Orthorhombic GePdO2 from first principles

GePdO2 was derived from PbPdO2 (Imma) by replacing Pb by Ge.

Method
The geometry is from PBE (GPAW, 800 eV cutoff) under symmetry constraints. Values from the machine-learned potential MACE-MPA-0 and r2SCAN (VASP) follow a separate relaxation.

Computing times, on virtual CPUs of a shared server
Method | k-points | One run
PBE (GPAW) | 11×11×11 | 5.5 min on 8 CPUs
r2SCAN (VASP) | 11×11×11 | not given
MACE-MPA-0 | n/a | under 1 s on 1 CPU
One run is the wall time to compute the 8-atom cell from scratch, at fixed geometry with those k-points, plus any analysis of its bands, orbitals and charges, which differs between methods.

A machine-learned potential finds that this structure, once disturbed, distorts and gains at least 9 meV per atom. The density of states is a broadened average over interpolated bands, and can be 20% or more from the value at the Fermi level itself.

Structure
{"space_group": "Imma (No. 74)", "abc_angstrom": [5.206, 9.446, 4.492], "angles": [90, 90, 90], "sites": [["O", "8g", 0.25, 0.1165, 0.25], ["Pd", "4b", 0, 0, 0.5], ["Ge", "4e", 0, 0.25, 0.0092]]}

Properties
Method | Formation energy (eV/atom) | Volume per atom (Å³) | Density of states within 0.4 eV of E_F (states/eV per atom)
PBE | −0.754 | 13.81 | 0.17
MACE-MPA-0 | −0.931 | 14.21 | n/a
r2SCAN | n/a | 13.27 | 0.10

It has no band gap in PBE.

Stability
At 0 K, local-orbital PBE in the program SIESTA finds almost no stiffness against one strain.